Relaxed structures: TiTa2NbC4

Shear strain was applied to TiTa2NbC4 between [100] and [001]. The strain is the decrease of the right angle between them, in hundredths of a radian. Indices refer to the conventional cell of the ordered crystal (Cmmm). On the tetragonal axes of the simpler crystal in which Ti and Nb aren't told apart, [001] is of the type <100> and [100] is of the type <100>. Only the atoms relaxed in the strained cells.

TiTa2NbC4 (Cmmm), +2.25% shear strain between [100] and [001], relaxed in r2SCAN (VASP):
{"group": "C2/m", "cell": {"a": 6.287, "b": 8.87, "c": 3.14, "beta": 91.29}, "sites": [["C", "4h", 0, 0.2474, 0.5], ["C", "4i", 0.2456, 0, 0.9987], ["Nb", "2d", 0, 0.5, 0.5], ["Ta", "4e", 0.25, 0.25, 0], ["Ti", "2c", 0, 0, 0.5]]}

TiTa2NbC4 (Cmmm), +2.25% shear strain between [100] and [001], relaxed in PBEsol (VASP):
{"group": "C2/m", "cell": {"a": 6.245, "b": 8.813, "c": 3.119, "beta": 91.29}, "sites": [["C", "4h", 0, 0.2473, 0.5], ["C", "4i", 0.2453, 0, 0.9986], ["Nb", "2d", 0, 0.5, 0.5], ["Ta", "4e", 0.25, 0.25, 0], ["Ti", "2c", 0, 0, 0.5]]}

TiTa2NbC4 (Cmmm), +4.5% shear strain between [100] and [001], relaxed in r2SCAN (VASP):
{"group": "C2/m", "cell": {"a": 6.288, "b": 8.87, "c": 3.14, "beta": 92.58}, "sites": [["C", "4h", 0, 0.2474, 0.5], ["C", "4i", 0.2456, 0, 0.9974], ["Nb", "2d", 0, 0.5, 0.5], ["Ta", "4e", 0.25, 0.25, 0], ["Ti", "2c", 0, 0, 0.5]]}

TiTa2NbC4 (Cmmm), +4.5% shear strain between [100] and [001], relaxed in PBEsol (VASP):
{"group": "C2/m", "cell": {"a": 6.246, "b": 8.813, "c": 3.12, "beta": 92.58}, "sites": [["C", "4h", 0, 0.2473, 0.5], ["C", "4i", 0.2453, 0, 0.9972], ["Nb", "2d", 0, 0.5, 0.5], ["Ta", "4e", 0.25, 0.25, 0], ["Ti", "2c", 0, 0, 0.5]]}

TiTa2NbC4 (Cmmm), +6.75% shear strain between [100] and [001], relaxed in r2SCAN (VASP):
{"group": "C2/m", "cell": {"a": 6.29, "b": 8.87, "c": 3.141, "beta": 93.87}, "sites": [["C", "4h", 0, 0.2474, 0.5], ["C", "4i", 0.2457, 0, 0.996], ["Nb", "2d", 0, 0.5, 0.5], ["Ta", "4e", 0.25, 0.25, 0], ["Ti", "2c", 0, 0, 0.5]]}

TiTa2NbC4 (Cmmm), +6.75% shear strain between [100] and [001], relaxed in PBEsol (VASP):
{"group": "C2/m", "cell": {"a": 6.248, "b": 8.813, "c": 3.121, "beta": 93.87}, "sites": [["C", "4h", 0, 0.2473, 0.5], ["C", "4i", 0.2454, 0, 0.9958], ["Nb", "2d", 0, 0.5, 0.5], ["Ta", "4e", 0.25, 0.25, 0], ["Ti", "2c", 0, 0, 0.5]]}
